Computed properties of Ta5Nb3Mn4In4 (I4mm)

This crystal was derived from Nb2MnIn (P4/mmm) by replacing 62.5% of the Nb by Ta in an ordered pattern.

How was it computed?
We optimised the atoms and lattice with plane-wave r2SCAN in VASP, keeping the symmetry. For comparison we relaxed it with PBEsol (GPAW).

Computing times, on virtual CPUs of a shared AMD EPYC server
Method | k-points | One run
r2SCAN (VASP) | 6×6×6 | not given
r2SCAN (GPAW) | 6×6×6 | 19 min on 8 CPUs
PBEsol (GPAW) | 6×6×6 | 7.5 min on 8 CPUs
One run is the wall time to compute the 16-atom cell from scratch, at fixed geometry with those k-points, plus any analysis of its bands, orbitals and charges, which differs between methods.

The properties listed below are for a state with no moment on Mn. The formation energy's elemental references include antiferromagnetic fcc Mn. The density of states is a broadened average over interpolated bands, and can be 20% or more from the value at the Fermi level itself. The k-mesh alone can make changes of about 3% in the density of states, so its trend here is hardly resolved.

What does the calculation predict?
Formation energy (eV/atom): r2SCAN gives 0.079, PBEsol gives −0.020
Volume per atom (Å³): r2SCAN gives 16.97, PBEsol gives 16.59
Density of states within 0.4 eV of E_F (states/eV per atom): r2SCAN gives 0.64, PBEsol gives 0.73

It has no band gap in r2SCAN, and the states at the Fermi level are mainly Mn d, Ta d and Nb d.

What is known of its stability?
At 0 K, the machine-learned potential MACE-MPA-0 finds no imaginary vibration in a supercell of 64 atoms. In r2SCAN it is unstable against its elements.

Where are the atoms?
The crystal is tetragonal (I4mm). Its primitive cell in POSCAR format:
Ta5Nb3Mn4In4
1.0
0 -5.902 0
5.902 0 0
-2.951 -2.951 7.7957
Mn Nb Ta In
4 3 5 4
Direct
0.2499 0.7501 0.0004
0.2499 0.2502 0.0004
0.7498 0.7501 0.0004
0.7498 0.2502 0.0004
0.8986 0.1014 0.2029
0.6015 0.8985 0.7971
0.1015 0.3985 0.7971
0.9 0.6 0.1999
0.4 0.1 0.1999
0.4001 0.5999 0.1998
0.5991 0.4009 0.8019
0.0997 0.9003 0.8006
0.0003 0.9997 0.4998
0.0003 0.5002 0.4998
0.4998 0.9997 0.4998
0.4998 0.5002 0.4998